Hexagonal Pr2Fe12P7 from first principles

The starting structure is Materials Project mp-1191863.

VASP relaxed the atoms and the lattice in PBE, with PBE PAW potentials (P, Fe_pv, Pr_3), a 520 eV cutoff, Gaussian smearing of 0.1 eV and 4×7×4 k-points along the computed cell's own vectors. The spins are collinear and spin–orbit coupling is left out, so no moment has an orbital part. An atom's moment is the part within a sphere round it, so the atoms' moments needn't add up to the cell's. In a test, such moments on V to Ni lay typically 0.2 to 0.4 μB from measured ordered moments. In a test, a search of spin orders like the one below ended with antiparallel spins for three in four known antiferromagnets, and with parallel ones for seven in eight ferromagnets.

Computing times, on virtual CPUs of a shared Intel Xeon server
Method | k-points | Work | Runs | Total CPU time
PBE (VASP) | 4×7×4 | 1 cell of 21 atoms, relaxed | 4 | 14 h
A total includes any relaxation, mostly from another method's geometry, and further runs for band edges, spin states, other properties or references, whose cells and meshes can differ.

The 4f electrons of Pr are frozen in the core, as in Pr³⁺, so no computed moment includes theirs. By Hund's rules the free ion has 3.2 μB, from spin and orbit together, and a crystal's field can lower that. The PBE formation energy is against the pure elements, each relaxed by the same method, and has no fitted corrections. In a test on known compounds, such values lay typically 0.05 eV per atom from measured enthalpies, and over 0.18 in one case of ten. It doesn't show whether the crystal is stable against other compounds.

Net spin moment of the 21-atom cell, without the 4f electrons of Pr: PBE gives 1.01 μB
Formation energy: PBE gives −0.656 eV/atom
Volume: PBE gives 12.48 Å³ per atom

In PBE the state given has antiparallel spins that don't cancel, and no gap or one of under 0.1 eV. Its spins started with sizes of 3 μB on Fe. The crystal was first relaxed from a start with parallel spins, and two other patterns of signs were then tried at that geometry. The first state is the one given. The nearest other had antiparallel spins that don't cancel, with a net moment of 0.49 μB for this cell, and lay 8 meV per atom of Fe above it. So small a difference leaves the true order open. The relaxation kept the symmetry of the atoms and their starting spins. Any distortions of under 0.02 Å were then averaged out. The crystal started in the space group Pm and ended in P-6.

The crystal is hexagonal (P-6). Its 21-atom cell in JSON:
{"lattice_angstrom": [[9.0493, 0.0, -0.0001], [0.0, 3.6961, 0.0], [-4.5246, 0.0, 7.837]], "species": ["P", "P", "P", "P", "P", "P", "P", "Fe", "Fe", "Fe", "Fe", "Fe", "Fe", "Fe", "Fe", "Fe", "Fe", "Fe", "Fe", "Pr", "Pr"], "fractional": [[0.8938, 0.0, 0.5938], [0.7, 0.0, 0.1062], [0.4062, 0.0, 0.3], [0.289, 0.5, 0.8941], [0.6051, 0.5, 0.711], [0.1059, 0.5, 0.3949], [0.0, 0.0, 0.0], [0.6311, 0.0, 0.5765], [0.9453, 0.0, 0.3689], [0.4235, 0.0, 0.0547], [0.12, 0.0, 0.8483], [0.7283, 0.0, 0.88], [0.1517, 0.0, 0.2717], [0.0478, 0.5, 0.6177], [0.5699, 0.5, 0.9522], [0.3823, 0.5, 0.4301], [0.8839, 0.5, 0.7873], [0.9034, 0.5, 0.1161], [0.2127, 0.5, 0.0966], [0.3333, 0.0, 0.6667], [0.6667, 0.5, 0.3333]]}

Spin moments in μB, without the 4f electrons of Pr, in the same order of atoms:
PBE: −0.02 −0.02 −0.02 −0.01 −0.01 −0.01 0.00 0.71 0.71 0.71 0.52 0.52 0.52 0.62 0.62 0.62 −1.54 −1.54 −1.54 0.00 −0.02